Relaxed structures: MoSSe

The amount of Sb in MoSSe was varied, by putting it in place of one Mo atom (site 4 of 4) in cells of 36 and 12 atoms. In each cell the atoms and the lattice relaxed.

Sb substituting for Mo (site 4 of 4) in MoSSe (P3m1), 8.33% Sb, spin-polarized, relaxed in PBE+D3(BJ) (GPAW):
{"group": "P31m", "cell": {"a": 5.631, "c": 24.707}, "sites": [["Mo", "1a", 0, 0, 0.1245], ["Mo", "2b", "1/3", "2/3", 0.1244], ["Mo", "2b", "1/3", "2/3", 0.6325], ["Mo", "3c", 0, 0.3332, 0.8741], ["Mo", "3c", 0, 0.3332, 0.3731], ["S", "1a", 0, 0, 0.8118], ["S", "1a", 0, 0, 0.9361], ["S", "2b", "1/3", "2/3", 0.8121], ["S", "2b", "1/3", "2/3", 0.9361], ["S", "3c", 0, 0.3333, 0.1859], ["S", "3c", 0, 0.3658, 0.6973], ["Sb", "1a", 0, 0, 0.6361], ["Se", "1a", 0, 0, 0.3049], ["Se", "1a", 0, 0, 0.4413], ["Se", "2b", "1/3", "2/3", 0.305], ["Se", "2b", "1/3", "2/3", 0.4411], ["Se", "3c", 0, "1/3", 0.0558], ["Se", "3c", 0, 0.3591, 0.5614]]}

Sb substituting for Mo (site 4 of 4) in MoSSe (P3m1), 25% Sb, relaxed in PBE+D3(BJ) (GPAW):
12
Lattice="3.2688 0 0 -1.6344 2.8309 0 0 0 25.2447" pbc="T T T"
Se 1.634 0.944 1.448
Mo 0 1.887 3.137
S 1.634 0.944 4.65
Se 0 1.887 7.592
Mo 1.634 0.944 9.272
Se 0 1.887 10.944
Se 1.634 0.944 13.916
Sb 0 1.887 16.064
S 1.634 0.944 17.821
S 0 1.887 20.68
Mo 1.634 0.944 22.209
S 0 1.887 23.736
